Crystal record: Sr5CaSn10 (Amm2)

Sr5CaSn10 was derived from Sr3Sn5 (Cmcm) by replacing 16.7% of the Sr by Ca in an ordered pattern.

How was it computed?
Structure relaxed by r2SCAN in our DFT code. Relaxed separately: the hybrid HISS (our DFT code) and PBEsol (our DFT code).

Computing times, on virtual CPUs of a shared AMD EPYC server
Method | k-points | One run
r2SCAN (our DFT code) | 5×5×3 | 2.5 min on 2 CPUs
PBEsol (our DFT code) | 5×5×3 | 1.8 min on 1 CPU
LAK (VASP) | 5×5×3 | not given
HISS (our DFT code) | 5×5×3 | 2.7 min on 12 CPUs
One run is the wall time to compute the 16-atom cell from scratch, at fixed geometry with those k-points, plus any analysis of its bands, orbitals and charges, which differs between methods.

HISS tends to make a metal's bands too wide and its moments too large, so a GGA is often nearer to measurement. HISS is a doubly range-separated hybrid on PBE, with exact exchange only at middle range. The density of states is a broadened average over interpolated bands, and can be 20% or more from the value at the Fermi level itself.

Where are the atoms?
The crystal is orthorhombic (Amm2). Its primitive cell in extended XYZ format, in Å:
16
Lattice="5.3331 -4.3042 0 5.3331 4.3042 0 0 0 10.8425" pbc="T T T"
Ca 5.333 -2.994 2.711
Sr 5.333 3.01 8.132
Sr 3.178 0.007 0.007
Sr 7.488 0.007 0.007
Sr 7.488 0.007 5.414
Sr 3.178 0.007 5.414
Sn 5.333 0.372 2.711
Sn 5.333 -0.393 8.132
Sn 5.333 -2.714 5.951
Sn 5.333 2.728 4.828
Sn 5.333 2.728 0.593
Sn 5.333 -2.714 10.313
Sn 7.469 2.488 2.711
Sn 3.239 -2.513 8.132
Sn 7.427 -2.513 8.132
Sn 3.197 2.488 2.711

What is known of its stability?
At 0 K, PBEsol finds no imaginary vibration at the zone centre.

What does the calculation predict?
Formation energy (eV/atom): r2SCAN gives −0.620, PBEsol gives −0.629
Volume per atom (Å³): r2SCAN gives 31.11, HISS gives 31.06, PBEsol gives 29.70
Bulk modulus (GPa): r2SCAN gives 36, PBEsol gives 37
Density of states within 0.4 eV of E_F (states/eV per atom): r2SCAN gives 0.38, HISS gives 0.33, PBEsol gives 0.40
Shear modulus (GPa): r2SCAN gives 21, PBEsol gives 22

It has no band gap in r2SCAN, and the states at the Fermi level are mainly Sn p. It has none in HISS either.